Relaxed structures: AgAuGa2Se4

The Ga and Au atoms of AgAuGa2Se4 were arranged in different patterns on the sites that they share. All patterns used one cell of 16 atoms with 6 of these sites, and the atoms and the lattice relaxed.

AgAuGa2Se4 (C2), relaxed in r2SCAN (VASP):
{"group": "C2", "cell": {"a": 8.424, "b": 11.124, "c": 5.957, "beta": 134.99}, "sites": [["Ag", "2a", 0, 0, 0], ["Au", "2b", 0, 0.7495, 0.5], ["Ga", "2a", 0, 0.5001, 0], ["Ga", "2b", 0, 0.2502, 0.5], ["Se", "4c", 0.2221, 0.3742, 0.974], ["Se", "4c", 0.2482, 0.6259, 0.4701]]}

AgAuGa2Se4 (C2), relaxed in PBEsol (GPAW):
{"group": "C2", "cell": {"a": 8.342, "b": 11.239, "c": 5.898, "beta": 135.0}, "sites": [["Ag", "2a", 0, 0, 0], ["Au", "2b", 0, 0.7502, 0.5], ["Ga", "2a", 0, 0.4999, 0], ["Ga", "2b", 0, 0.2499, 0.5], ["Se", "4c", 0.229, 0.3746, 0.4783], ["Se", "4c", 0.2491, 0.6253, 0.02]]}

AgAuGa2Se4 (Fmm2), relaxed in r2SCAN (VASP):
{"group": "Fmm2", "cell": {"a": 7.941, "b": 7.944, "c": 12.517}, "sites": [["Ag", "4a", 0, 0, 0.9999], ["Au", "4a", 0, 0, 0.5001], ["Ga", "8b", 0.25, 0.25, 0.25], ["Se", "8c", 0, 0.2479, 0.364], ["Se", "8d", 0.2481, 0, 0.636]]}

AgAuGa2Se4 (Fmm2), relaxed in PBEsol (GPAW):
{"group": "Fmm2", "cell": {"a": 7.998, "b": 7.999, "c": 12.244}, "sites": [["Ag", "4a", 0, 0, 0.9997], ["Au", "4a", 0, 0, 0.5003], ["Ga", "8b", 0.25, 0.25, 0.25], ["Se", "8c", 0, 0.249, 0.367], ["Se", "8d", 0.2495, 0, 0.6329]]}

AgAuGa2Se4 (Ama2), unstable to distortion according to a learned potential, relaxed in PBEsol (GPAW):
{"group": "Ama2", "cell": {"a": 8.363, "b": 8.288, "c": 11.434}, "sites": [["Ag", "4b", 0.25, 0.2641, 0.7461], ["Au", "4a", 0, 0, 0.9919], ["Ga", "4a", 0, 0, 0.5096], ["Ga", "4b", 0.25, 0.2759, 0.2509], ["Se", "4b", 0.25, 0.0063, 0.8716], ["Se", "4b", 0.25, 0.0213, 0.3802], ["Se", "8c", 0.0128, 0.2512, 0.1248]]}

AgAuGa2Se4 (Aem2), unstable to distortion according to a learned potential, relaxed in PBEsol (GPAW):
{"group": "Aem2", "cell": {"a": 8.252, "b": 8.317, "c": 11.493}, "sites": [["Ag", "4c", 0.2374, 0.25, 0.7522], ["Au", "4b", 0.5, 0, 0.0122], ["Ga", "4a", 0, 0, 0.4865], ["Ga", "4c", 0.2506, 0.25, 0.2494], ["Se", "4c", 0.0123, 0.25, 0.1126], ["Se", "4c", 0.4934, 0.25, 0.1377], ["Se", "8d", 0.2479, 0.0106, 0.3747]]}
